Computed properties of Cu2CdSiTe4 (Pmn21)

This crystal was derived from Cu2CdSiS4 (Pmn21) by replacing S by Te.

The geometry is from HSE06 (VASP, 500 eV cutoff) under symmetry constraints. Values from r2SCAN (VASP), the machine-learned potential SevenNet-l3i5+D3(BJ) and PBEsol (Quantum ESPRESSO) follow a separate relaxation.

Computing times, on virtual CPUs of a shared AMD EPYC server
Method | k-points | One run
HSE06 (VASP) | 2×2×2 | not given
PBEsol (Quantum ESPRESSO) | 3×4×4 | 5.5 min on 8 CPUs
r2SCAN (VASP) | 3×4×4 | not given
TASK (GPAW) | 3×4×4 | not given
HSE12s (VASP) | 2×2×2 | not given
SevenNet-l3i5+D3(BJ) | n/a | under 1 s on 1 CPU
One run is the wall time to compute the 16-atom cell from scratch, at fixed geometry with those k-points, plus any analysis of its bands, orbitals and charges, which differs between methods. Semilocal runs correct the energies, forces and stresses of HSE06 (VASP) for a coarse k-mesh, and a single run's time leaves them out.

Spin-orbit coupling is left out of the properties listed below, though the crystal holds Te. The HSE06 k-mesh is coarse, which can put its gap about 0.1 eV off.

Orthorhombic, Pmn21 (No. 31), with a = 8.658 Å, b = 7.378 Å, c = 7.082 Å
Si 2a (0, 0.325, 0.006)
Te 2a (0, 0.654, 0.104), 2a (0, 0.297, 0.649), 4b (0.231, 0.156, 0.135)
Cu 4b (0.252, 0.175, 0.502)
Cd 2a (0, 0.654, 0.505)

Cd has 4 Te at 2.82 to 2.87 Å; Si has 4 Te at 2.53 to 2.54 Å; Cu has 4 Te at 2.58 to 2.62 Å.

At 0 K, SevenNet-l3i5+D3(BJ) finds no imaginary vibration at the zone centre.

Property | HSE06 | r2SCAN | SevenNet-l3i5+D3(BJ) | PBEsol
Band gap (eV) | 1.40 | 0.81 | n/a | 0.42
Formation energy (eV/atom) | −0.309 | −0.232 | −0.105 | −0.108
Volume per atom (Å³) | 28.27 | 28.03 | 27.32 | 27.43
Bulk modulus (GPa) | n/a | n/a | 54 | n/a
Harmonic-mean electron mass (m_e) | n/a | 0.106 | n/a | n/a
Harmonic-mean hole mass (m_e) | n/a | 0.28 | n/a | n/a

In HSE06 the gap is direct; the valence edge is mainly Te p and Cu d.